Relaxed structures: ScFeCl6

Sheets with different numbers of (0001) layers were taken from layered ScFeCl6, stacked as in the bulk. Each sheet stands free in vacuum, and its atoms and in-plane lattice relaxed.

ScFeCl6 (R3), spin-polarized, relaxed in LDA (CP2K):
{"group": "R3", "cell": {"a": 6.035, "c": 16.724}, "sites": [["Cl", "9b", 0.009, 0.3208, 0.2513], ["Cl", "9b", 0.011, 0.6547, 0.0821], ["Fe", "3a", 0, 0, 0.3335], ["Sc", "3a", 0, 0, 0.6662]]}

A sheet of ScFeCl6 (R3), 1 layer, spin-polarized, relaxed in rev-vdW-DF2 (VASP):
8
Lattice="6.1966 0 0 -3.0983 5.3664 0 0 0 15.7844" pbc="T T F"
Cl -1.05 1.938 6.493
Cl 1.945 3.488 6.493
Cl -0.895 5.307 6.493
Sc 3.098 1.789 7.891
Fe 0 3.578 7.891
Cl 1.05 1.938 9.29
Cl -1.945 3.488 9.29
Cl 0.895 5.307 9.29

A sheet of ScFeCl6 (R3), 1 layer, spin-polarized, relaxed in LDA (CP2K):
8
Lattice="6.0259 0 0 -3.013 5.2186 0 0 0 15.7844" pbc="T T F"
Cl -1 1.856 6.517
Cl 1.905 3.424 6.517
Cl -0.905 5.157 6.517
Sc 3.013 1.74 7.891
Fe 0 3.479 7.891
Cl 1 1.856 9.266
Cl -1.905 3.424 9.266
Cl 0.905 5.157 9.266

A sheet of ScFeCl6 (R3), 2 layers, spin-polarized, relaxed in rev-vdW-DF2 (VASP):
16
Lattice="6.1857 0 0 -3.0928 5.357 0 0 0 21.5607" pbc="T T F"
Cl -1.045 1.929 6.463
Cl 1.944 3.488 6.463
Cl -0.9 5.297 6.463
Sc 3.093 1.786 7.859
Fe 0 3.571 7.864
Cl 1.044 1.923 9.258
Cl -1.949 3.492 9.258
Cl 0.906 5.299 9.258
Cl -0.912 1.725 12.303
Cl 2.055 3.705 12.303
Cl -1.143 5.284 12.303
Fe 0 0 13.695
Sc 0 3.571 13.697
Cl 0.897 1.727 15.096
Cl -2.045 3.717 15.096
Cl 1.149 5.27 15.096

A sheet of ScFeCl6 (R3), 2 layers, spin-polarized, relaxed in LDA (CP2K):
16
Lattice="6.0299 0 0 -3.015 5.2221 0 0 0 21.5607" pbc="T T F"
Cl -0.994 1.858 6.621
Cl 1.903 3.432 6.621
Cl -0.908 5.154 6.621
Sc 3.015 1.741 7.97
Fe 0 3.481 8.015
Cl 1.009 1.856 9.368
Cl -1.912 3.42 9.368
Cl 0.903 5.168 9.368
Cl -0.913 1.681 12.193
Cl 2.016 3.591 12.193
Cl -1.103 5.172 12.193
Fe 0 0 13.551
Sc 0 3.481 13.577
Cl 0.904 1.676 14.938
Cl -2.015 3.601 14.938
Cl 1.111 5.167 14.938
